Relaxed structures: CaYRh2

In CaYRh2, a fraction x of the Y atoms was replaced by Lu. Every composition used one cell of 12 atoms with 3 of these sites, and the atoms and the lattice relaxed.

CaYRh2 (Cmmm), relaxed in r2SCAN (our DFT code):
{"group": "Cmmm", "cell": {"a": 4.825, "b": 4.826, "c": 6.819}, "sites": [["Ca", "2a", 0, 0, 0], ["Rh", "4l", 0, 0.5, 0.2652], ["Y", "2d", 0, 0, 0.5]]}

CaYRh2 (Cmmm), relaxed in PBEsol (our DFT code):
{"group": "Cmmm", "cell": {"a": 4.776, "b": 4.778, "c": 6.757}, "sites": [["Ca", "2a", 0, 0, 0], ["Rh", "4l", 0, 0.5, 0.2654], ["Y", "2d", 0, 0, 0.5]]}

CaYRh2 (Cmmm), relaxed in BEEF-vdW (VASP):
{"group": "Cmmm", "cell": {"a": 4.88, "b": 4.882, "c": 6.91}, "sites": [["Ca", "2a", 0, 0, 0], ["Rh", "4l", 0, 0.5, 0.2654], ["Y", "2d", 0, 0, 0.5]]}

CaYRh2 (Cmmm), relaxed in r2SCAN+D3(BJ)-ATM (our DFT code):
{"group": "Cmmm", "cell": {"a": 4.804, "b": 4.809, "c": 6.784}, "sites": [["Ca", "2a", 0, 0, 0], ["Rh", "4l", 0, 0.5, 0.2641], ["Y", "2d", 0, 0, 0.5]]}

CaYRh2 (Cmmm), relaxed in HSE06 (our DFT code):
{"group": "Cmmm", "cell": {"a": 4.815, "b": 4.825, "c": 6.85}, "sites": [["Ca", "2a", 0, 0, 0], ["Rh", "4l", 0, 0.5, 0.2676], ["Y", "2d", 0, 0, 0.5]]}

Ca3Y2LuRh6 (Cmmm), relaxed in PBEsol (our DFT code):
{"group": "Cmmm", "cell": {"a": 4.753, "b": 14.26, "c": 6.75}, "sites": [["Ca", "2a", 0, 0, 0], ["Ca", "4i", 0, 0.3333, 0], ["Lu", "2d", 0, 0, 0.5], ["Rh", "4l", 0, 0.5, 0.2676], ["Rh", "8n", 0, 0.1651, 0.2666], ["Y", "4j", 0, 0.334, 0.5]]}

Ca3Y2LuRh6 (Cmmm), relaxed in BEEF-vdW (VASP):
{"group": "Cmmm", "cell": {"a": 4.858, "b": 14.574, "c": 6.903}, "sites": [["Ca", "2a", 0, 0, 0], ["Ca", "4i", 0, 0.3333, 0], ["Lu", "2d", 0, 0, 0.5], ["Rh", "4l", 0, 0.5, 0.2673], ["Rh", "8n", 0, 0.1654, 0.2664], ["Y", "4j", 0, 0.334, 0.5]]}

Ca3Y2LuRh6 (Cmmm), relaxed in r2SCAN+D3(BJ)-ATM (our DFT code):
{"group": "Cmmm", "cell": {"a": 4.78, "b": 14.336, "c": 6.778}, "sites": [["Ca", "2a", 0, 0, 0], ["Ca", "4i", 0, 0.3333, 0], ["Lu", "2d", 0, 0, 0.5], ["Rh", "4l", 0, 0.5, 0.2669], ["Rh", "8n", 0, 0.1649, 0.2656], ["Y", "4j", 0, 0.3341, 0.5]]}

Ca3Y2LuRh6 (Cmmm), relaxed in HSE06 (our DFT code):
{"group": "Cmmm", "cell": {"a": 4.802, "b": 14.39, "c": 6.844}, "sites": [["Ca", "2a", 0, 0, 0], ["Ca", "4i", 0, 0.3334, 0], ["Lu", "2d", 0, 0, 0.5], ["Rh", "4l", 0, 0.5, 0.2692], ["Rh", "8n", 0, 0.1655, 0.2684], ["Y", "4j", 0, 0.3341, 0.5]]}

Ca3YLu2Rh6 (Cmmm), relaxed in PBEsol (our DFT code):
{"group": "Cmmm", "cell": {"a": 4.727, "b": 14.189, "c": 6.743}, "sites": [["Ca", "2a", 0, 0, 0], ["Ca", "4i", 0, 0.3334, 0], ["Lu", "4j", 0, 0.3326, 0.5], ["Rh", "4l", 0, 0.5, 0.2677], ["Rh", "8n", 0, 0.1681, 0.2687], ["Y", "2d", 0, 0, 0.5]]}

Ca3YLu2Rh6 (Cmmm), relaxed in r2SCAN+D3(BJ)-ATM (our DFT code):
{"group": "Cmmm", "cell": {"a": 4.752, "b": 14.258, "c": 6.772}, "sites": [["Ca", "2a", 0, 0, 0], ["Ca", "4i", 0, 0.3334, 0], ["Lu", "4j", 0, 0.3325, 0.5], ["Rh", "4l", 0, 0.5, 0.267], ["Rh", "8n", 0, 0.1683, 0.2682], ["Y", "2d", 0, 0, 0.5]]}

Ca3YLu2Rh6 (Cmmm), relaxed in HSE06 (our DFT code):
{"group": "Cmmm", "cell": {"a": 4.775, "b": 14.349, "c": 6.836}, "sites": [["Ca", "2a", 0, 0, 0], ["Ca", "4i", 0, 0.3333, 0], ["Lu", "4j", 0, 0.3326, 0.5], ["Rh", "4l", 0, 0.5, 0.2692], ["Rh", "8n", 0, 0.1678, 0.27], ["Y", "2d", 0, 0, 0.5]]}

CaLuRh2 (Cmmm), relaxed in r2SCAN (our DFT code):
{"group": "Cmmm", "cell": {"a": 4.74, "b": 4.746, "c": 6.797}, "sites": [["Ca", "2a", 0, 0, 0], ["Lu", "2d", 0, 0, 0.5], ["Rh", "4l", 0, 0.5, 0.2705]]}

CaLuRh2 (Cmmm), relaxed in PBEsol (our DFT code):
{"group": "Cmmm", "cell": {"a": 4.701, "b": 4.706, "c": 6.738}, "sites": [["Ca", "2a", 0, 0, 0], ["Lu", "2d", 0, 0, 0.5], ["Rh", "4l", 0, 0.5, 0.2697]]}

CaLuRh2 (Cmmm), relaxed in r2SCAN+D3(BJ)-ATM (our DFT code):
{"group": "Cmmm", "cell": {"a": 4.724, "b": 4.726, "c": 6.766}, "sites": [["Ca", "2a", 0, 0, 0], ["Lu", "2d", 0, 0, 0.5], ["Rh", "4l", 0, 0.5, 0.2695]]}
